Relaxed structures: In6AlSb7

In In6AlSb7, every Sb atom was replaced by P or As. Each began in the structure of In6AlSb7, and the atoms and the lattice relaxed within its symmetry.

In6AlP7 (R3m), relaxed in r2SCAN (VASP):
{"group": "R3m", "cell": {"a": 4.131, "c": 70.898}, "sites": [["Al", "3a", 0, 0, 0.0001], ["In", "3a", 0, 0, 0.1425], ["In", "3a", 0, 0, 0.2877], ["In", "3a", 0, 0, 0.4274], ["In", "3a", 0, 0, 0.5726], ["In", "3a", 0, 0, 0.7124], ["In", "3a", 0, 0, 0.8575], ["P", "3a", 0, 0, 0.0334], ["P", "3a", 0, 0, 0.1785], ["P", "3a", 0, 0, 0.3239], ["P", "3a", 0, 0, 0.4634], ["P", "3a", 0, 0, 0.6086], ["P", "3a", 0, 0, 0.7484], ["P", "3a", 0, 0, 0.8935]]}

In6AlP7 (R3m), relaxed in PBEsol (VASP):
{"group": "R3m", "cell": {"a": 4.115, "c": 70.588}, "sites": [["Al", "3a", 0, 0, 0], ["In", "3a", 0, 0, 0.1425], ["In", "3a", 0, 0, 0.2875], ["In", "3a", 0, 0, 0.4274], ["In", "3a", 0, 0, 0.5725], ["In", "3a", 0, 0, 0.7123], ["In", "3a", 0, 0, 0.8575], ["P", "3a", 0, 0, 0.1065], ["P", "3a", 0, 0, 0.2516], ["P", "3a", 0, 0, 0.3914], ["P", "3a", 0, 0, 0.5365], ["P", "3a", 0, 0, 0.6761], ["P", "3a", 0, 0, 0.8215], ["P", "3a", 0, 0, 0.9666]]}

In6AlAs7 (R3m), relaxed in r2SCAN (VASP):
{"group": "R3m", "cell": {"a": 4.276, "c": 73.362}, "sites": [["Al", "3a", 0, 0, 0.9999], ["As", "3a", 0, 0, 0.1065], ["As", "3a", 0, 0, 0.2515], ["As", "3a", 0, 0, 0.3915], ["As", "3a", 0, 0, 0.5365], ["As", "3a", 0, 0, 0.6762], ["As", "3a", 0, 0, 0.8215], ["As", "3a", 0, 0, 0.9665], ["In", "3a", 0, 0, 0.1425], ["In", "3a", 0, 0, 0.2875], ["In", "3a", 0, 0, 0.4275], ["In", "3a", 0, 0, 0.5725], ["In", "3a", 0, 0, 0.7124], ["In", "3a", 0, 0, 0.8575]]}

In6AlAs7 (R3m), relaxed in PBEsol (VASP):
{"group": "R3m", "cell": {"a": 4.267, "c": 73.131}, "sites": [["Al", "3a", 0, 0, 0], ["As", "3a", 0, 0, 0.1065], ["As", "3a", 0, 0, 0.2515], ["As", "3a", 0, 0, 0.3915], ["As", "3a", 0, 0, 0.5365], ["As", "3a", 0, 0, 0.6762], ["As", "3a", 0, 0, 0.8215], ["As", "3a", 0, 0, 0.9665], ["In", "3a", 0, 0, 0.1425], ["In", "3a", 0, 0, 0.2875], ["In", "3a", 0, 0, 0.4275], ["In", "3a", 0, 0, 0.5725], ["In", "3a", 0, 0, 0.7124], ["In", "3a", 0, 0, 0.8575]]}

In6AlAs7 (R3m), held on the lattice of In6AlSb7, relaxed in r2SCAN (VASP):
{"group": "R3m", "cell": {"a": 4.6, "c": 78.804}, "sites": [["Al", "3a", 0, 0, 0.0007], ["As", "3a", 0, 0, 0.0336], ["As", "3a", 0, 0, 0.1785], ["As", "3a", 0, 0, 0.3237], ["As", "3a", 0, 0, 0.4635], ["As", "3a", 0, 0, 0.6085], ["As", "3a", 0, 0, 0.7485], ["As", "3a", 0, 0, 0.8935], ["In", "3a", 0, 0, 0.1424], ["In", "3a", 0, 0, 0.2874], ["In", "3a", 0, 0, 0.4274], ["In", "3a", 0, 0, 0.5724], ["In", "3a", 0, 0, 0.7125], ["In", "3a", 0, 0, 0.8574]]}

In6AlAs7 (R3m), held on the lattice of In6AlSb7, relaxed in PBEsol (VASP):
{"group": "R3m", "cell": {"a": 4.579, "c": 78.344}, "sites": [["Al", "3a", 0, 0, 0.0005], ["As", "3a", 0, 0, 0.0337], ["As", "3a", 0, 0, 0.1785], ["As", "3a", 0, 0, 0.3236], ["As", "3a", 0, 0, 0.4635], ["As", "3a", 0, 0, 0.6085], ["As", "3a", 0, 0, 0.7486], ["As", "3a", 0, 0, 0.8935], ["In", "3a", 0, 0, 0.1424], ["In", "3a", 0, 0, 0.2874], ["In", "3a", 0, 0, 0.4274], ["In", "3a", 0, 0, 0.5724], ["In", "3a", 0, 0, 0.7125], ["In", "3a", 0, 0, 0.8574]]}
